Relaxed structures: La5Ru2Au

One point defect at a time was put into La5Ru2Au: Ru vacancy; Au-on-Ru antisite; Au vacancy. The perfect cell has 32 atoms. Its lattice was held, and the atoms relaxed.

La5Ru2Au (Fmmm), relaxed in r2SCAN:
{"group": "Fmmm", "cell": {"a": 11.164, "b": 11.164, "c": 14.142}, "sites": [["Au", "8f", 0.25, 0.25, 0.25], ["La", "8e", 0.25, 0.25, 0], ["La", "16m", 0, 0.1663, 0.1324], ["La", "16n", 0.1661, 0, 0.3676], ["Ru", "8g", 0.1413, 0, 0], ["Ru", "8h", 0, 0.1414, 0.5]]}

La5Ru2Au (Fmmm), relaxed in PBEsol:
{"group": "Fmmm", "cell": {"a": 10.983, "b": 10.983, "c": 13.879}, "sites": [["Au", "8f", 0.25, 0.25, 0.25], ["La", "8e", 0.25, 0.25, 0], ["La", "16m", 0, 0.1661, 0.1341], ["La", "16n", 0.1659, 0, 0.3658], ["Ru", "8g", 0.139, 0, 0], ["Ru", "8h", 0, 0.139, 0.5]]}

La5Ru2Au (Fmmm), relaxed in r2SCAN+SOC:
{"group": "Fmmm", "cell": {"a": 11.15, "b": 11.15, "c": 14.1}, "sites": [["Au", "8f", 0.25, 0.25, 0.25], ["La", "8e", 0.25, 0.25, 0], ["La", "16m", 0, 0.1671, 0.1331], ["La", "16n", 0.167, 0, 0.3668], ["Ru", "8g", 0.1404, 0, 0], ["Ru", "8h", 0, 0.1404, 0.5]]}

A neutral Ru vacancy in La5Ru2Au (Fmmm), 32-atom cell, relaxed in r2SCAN:
{"group": "Cmm2", "cell": {"a": 11.164, "b": 14.142, "c": 11.164}, "sites": [["Au", "4c", 0.25, 0.25, 0.0025], ["Au", "4c", 0.25, 0.25, 0.4959], ["La", "4d", 0.2434, 0, 0.507], ["La", "4d", 0.2452, 0, 0.9935], ["La", "4e", 0, 0.1341, 0.4134], ["La", "4e", 0, 0.1357, 0.0825], ["La", "4e", 0, 0.365, 0.904], ["La", "4e", 0, 0.3682, 0.5781], ["La", "8f", 0.164, 0.1359, 0.7483], ["La", "8f", 0.1705, 0.3682, 0.256], ["Ru", "2a", 0, 0, 0.6059], ["Ru", "2a", 0, 0, 0.8874], ["Ru", "2b", 0, 0.5, 0.4034], ["Ru", "4d", 0.1376, 0.5, 0.7663], ["Ru", "4d", 0.1511, 0, 0.2445]]}

A neutral Ru vacancy in La5Ru2Au (Fmmm), 32-atom cell, relaxed in PBEsol:
{"group": "Cmm2", "cell": {"a": 10.983, "b": 13.879, "c": 10.983}, "sites": [["Au", "4c", 0.25, 0.25, 0.0018], ["Au", "4c", 0.25, 0.25, 0.4968], ["La", "4d", 0.2446, 0, 0.9962], ["La", "4d", 0.247, 0, 0.5046], ["La", "4e", 0, 0.1347, 0.4146], ["La", "4e", 0, 0.1369, 0.0841], ["La", "4e", 0, 0.3638, 0.9067], ["La", "4e", 0, 0.3656, 0.5804], ["La", "8f", 0.1652, 0.1365, 0.7488], ["La", "8f", 0.1691, 0.3658, 0.2551], ["Ru", "2a", 0, 0, 0.6102], ["Ru", "2a", 0, 0, 0.8867], ["Ru", "2b", 0, 0.5, 0.3924], ["Ru", "4d", 0.1357, 0.5, 0.7609], ["Ru", "4d", 0.1448, 0, 0.2462]]}

A neutral Ru vacancy in La5Ru2Au (Fmmm), 32-atom cell, relaxed in r2SCAN+SOC:
{"group": "Cmm2", "cell": {"a": 11.15, "b": 14.1, "c": 11.15}, "sites": [["Au", "4c", 0.25, 0.25, 0.0022], ["Au", "4c", 0.25, 0.25, 0.496], ["La", "4d", 0.2442, 0, 0.5066], ["La", "4d", 0.2443, 0, 0.994], ["La", "4e", 0, 0.1345, 0.4144], ["La", "4e", 0, 0.1367, 0.0824], ["La", "4e", 0, 0.3646, 0.9047], ["La", "4e", 0, 0.3671, 0.5776], ["La", "8f", 0.1649, 0.1365, 0.7484], ["La", "8f", 0.1709, 0.3673, 0.2558], ["Ru", "2a", 0, 0, 0.6076], ["Ru", "2a", 0, 0, 0.8871], ["Ru", "2b", 0, 0.5, 0.4009], ["Ru", "4d", 0.1369, 0.5, 0.7651], ["Ru", "4d", 0.1493, 0, 0.2452]]}

A neutral Au-on-Ru antisite in La5Ru2Au (Fmmm), 32-atom cell, relaxed in r2SCAN:
{"group": "Cmm2", "cell": {"a": 11.164, "b": 14.142, "c": 11.164}, "sites": [["Au", "2b", 0, 0.5, 0.122], ["Au", "4c", 0.25, 0.25, 0.0003], ["Au", "4c", 0.25, 0.25, 0.5013], ["La", "4d", 0.2409, 0, 0.997], ["La", "4d", 0.2473, 0, 0.5049], ["La", "4e", 0, 0.1324, 0.4185], ["La", "4e", 0, 0.1376, 0.0839], ["La", "4e", 0, 0.3662, 0.8979], ["La", "4e", 0, 0.3683, 0.5735], ["La", "8f", 0.1656, 0.1345, 0.7487], ["La", "8f", 0.177, 0.3646, 0.257], ["Ru", "2a", 0, 0, 0.6108], ["Ru", "2a", 0, 0, 0.8904], ["Ru", "2b", 0, 0.5, 0.389], ["Ru", "4d", 0.1383, 0.5, 0.7557], ["Ru", "4d", 0.1407, 0, 0.2497]]}

A neutral Au-on-Ru antisite in La5Ru2Au (Fmmm), 32-atom cell, relaxed in PBEsol:
{"group": "Cmm2", "cell": {"a": 10.983, "b": 13.879, "c": 10.983}, "sites": [["Au", "2b", 0, 0.5, 0.1211], ["Au", "4c", 0.25, 0.25, 0.5027], ["Au", "4c", 0.25, 0.25, 0.9998], ["La", "4d", 0.2419, 0, 0.9978], ["La", "4d", 0.2485, 0, 0.5029], ["La", "4e", 0, 0.1339, 0.4179], ["La", "4e", 0, 0.1384, 0.085], ["La", "4e", 0, 0.3632, 0.8997], ["La", "4e", 0, 0.3667, 0.5764], ["La", "8f", 0.1658, 0.1354, 0.7485], ["La", "8f", 0.1753, 0.3621, 0.257], ["Ru", "2a", 0, 0, 0.6127], ["Ru", "2a", 0, 0, 0.8884], ["Ru", "2b", 0, 0.5, 0.3847], ["Ru", "4d", 0.1369, 0.5, 0.7539], ["Ru", "4d", 0.1386, 0, 0.2494]]}

A neutral Au-on-Ru antisite in La5Ru2Au (Fmmm), 32-atom cell, relaxed in r2SCAN+SOC:
{"group": "Cmm2", "cell": {"a": 11.15, "b": 14.1, "c": 11.15}, "sites": [["Au", "2b", 0, 0.5, 0.122], ["Au", "4c", 0.25, 0.25, 0.5012], ["Au", "4c", 0.25, 0.25, 0.9997], ["La", "4d", 0.2413, 0, 0.9974], ["La", "4d", 0.2482, 0, 0.5043], ["La", "4e", 0, 0.1328, 0.4191], ["La", "4e", 0, 0.1381, 0.0836], ["La", "4e", 0, 0.3655, 0.8998], ["La", "4e", 0, 0.3672, 0.5742], ["La", "8f", 0.1663, 0.135, 0.7486], ["La", "8f", 0.1765, 0.364, 0.2563], ["Ru", "2a", 0, 0, 0.6119], ["Ru", "2a", 0, 0, 0.89], ["Ru", "2b", 0, 0.5, 0.3875], ["Ru", "4d", 0.1378, 0.5, 0.7552], ["Ru", "4d", 0.1397, 0, 0.25]]}

A neutral Au vacancy in La5Ru2Au (Fmmm), 32-atom cell, relaxed in r2SCAN:
{"group": "C222", "cell": {"a": 11.164, "b": 14.142, "c": 11.164}, "sites": [["Au", "2a", 0, 0, 0], ["Au", "2c", 0, 0.5, 0.5], ["Au", "2d", 0, 0, 0.5], ["La", "4g", 0, 0.2559, 0], ["La", "4h", 0, 0.2488, 0.5], ["La", "8l", 0.0815, 0.1185, 0.7514], ["La", "8l", 0.092, 0.3822, 0.7433], ["La", "8l", 0.2409, 0.1189, 0.0871], ["La", "8l", 0.2492, 0.1174, 0.4143], ["Ru", "4k", 0.25, 0.25, 0.6087], ["Ru", "4k", 0.25, 0.25, 0.8935], ["Ru", "8l", 0.1074, 0.2529, 0.2474]]}

A neutral Au vacancy in La5Ru2Au (Fmmm), 32-atom cell, relaxed in PBEsol:
{"group": "C222", "cell": {"a": 10.983, "b": 13.879, "c": 10.983}, "sites": [["Au", "2a", 0, 0, 0], ["Au", "2c", 0, 0.5, 0.5], ["Au", "2d", 0, 0, 0.5], ["La", "4g", 0, 0.2526, 0], ["La", "4h", 0, 0.2493, 0.5], ["La", "8l", 0.0821, 0.1163, 0.7506], ["La", "8l", 0.0908, 0.3836, 0.7452], ["La", "8l", 0.2438, 0.1169, 0.0871], ["La", "8l", 0.2494, 0.1158, 0.4147], ["Ru", "4k", 0.25, 0.25, 0.6111], ["Ru", "4k", 0.25, 0.25, 0.8911], ["Ru", "8l", 0.1099, 0.2527, 0.2477]]}

A neutral Au vacancy in La5Ru2Au (Fmmm), 32-atom cell, relaxed in r2SCAN+SOC:
{"group": "C222", "cell": {"a": 11.15, "b": 14.1, "c": 11.15}, "sites": [["Au", "2a", 0, 0, 0], ["Au", "2c", 0, 0.5, 0.5], ["Au", "2d", 0, 0, 0.5], ["La", "4g", 0, 0.2564, 0], ["La", "4h", 0, 0.2486, 0.5], ["La", "8l", 0.081, 0.1178, 0.7514], ["La", "8l", 0.0917, 0.3829, 0.7425], ["La", "8l", 0.2403, 0.1182, 0.0866], ["La", "8l", 0.2492, 0.1167, 0.4147], ["Ru", "4k", 0.25, 0.25, 0.6092], ["Ru", "4k", 0.25, 0.25, 0.893], ["Ru", "8l", 0.108, 0.2529, 0.247]]}
